Crystal record: Ga2Al10As7PSb4 (Cm)

This crystal was built from GaAl5As4Sb2 (P3m1; itself made from AlAs by substitution) by replacing 12.5% of the As by P in an ordered pattern.

Method
VASP relaxed the cell in PBEsol, with PBE PAW potentials (Al, P, Ga_d, As, Sb), a 450 eV cutoff, Gaussian smearing of 0.02 eV. That geometry also served for the hybrid HSE06 (VASP).

Computing times, on virtual CPUs of a shared Intel Xeon server
Method | k-points | One run
PBEsol (VASP) | 5×5×5 | 4 min on 8 CPUs
HSE06 (VASP) | 3×3×3 | 29 min on 16 CPUs
One run is the wall time to compute the 24-atom cell from scratch, at fixed geometry with those k-points, plus any analysis of its bands, orbitals and charges, which differs between methods.

Spin-orbit coupling is left out of the properties listed below, though the crystal holds Sb. The formation energy's elemental references include orthorhombic P.

Structure
Monoclinic, Cm (No. 8), with a = 41.231 Å, b = 4.118 Å, c = 7.093 Å, β = 99.9°
Al 2a (0.5100, 0, 0.843), 2a (0.0077, 0, 0.342), 2a (0.6664, 0, 0.999), 2a (0.1659, 0, 0.499), 2a (0.2464, 0, 0.247), 2a (0.7461, 0, 0.746), 2a (0.8264, 0, 0.159), 2a (0.3261, 0, 0.659), 2a (0.4173, 0, 0.418), 2a (0.9180, 0, 0.916)
Ga 2a (0.0862, 0, 0.080), 2a (0.5864, 0, 0.594)
P 2a (0.5686, 0, 0.903)
As 2a (0.0681, 0, 0.403), 2a (0.1471, 0, 0.145), 2a (0.6473, 0, 0.647), 2a (0.7273, 0, 0.062), 2a (0.2269, 0, 0.561), 2a (0.3074, 0, 0.306), 2a (0.8071, 0, 0.806)
Sb 2a (0.8921, 0, 0.225), 2a (0.3916, 0, 0.727), 2a (0.4824, 0, 0.484), 2a (0.9833, 0, 0.980)

Stability
At 0 K, the machine-learned potential PET-MAD-S 1.6 finds no imaginary vibration in a supercell of 48 atoms. Its PBEsol energy of mixing from GaAl5As4Sb2 and GaAl5P4Sb2 in the P3m1 structure is +4 meV/atom.

Properties
Property | Method and value
Band gap (eV) | PBEsol gives 0.00, HSE06 gives 0.30
Formation energy (eV/atom) | PBEsol gives −0.264
Volume per atom (Å³) | PBEsol gives 24.72

It has no band gap in PBEsol. The machine-learned potential PET-MAD-S 1.6 disagrees on the formation energy, giving −0.426 eV/atom.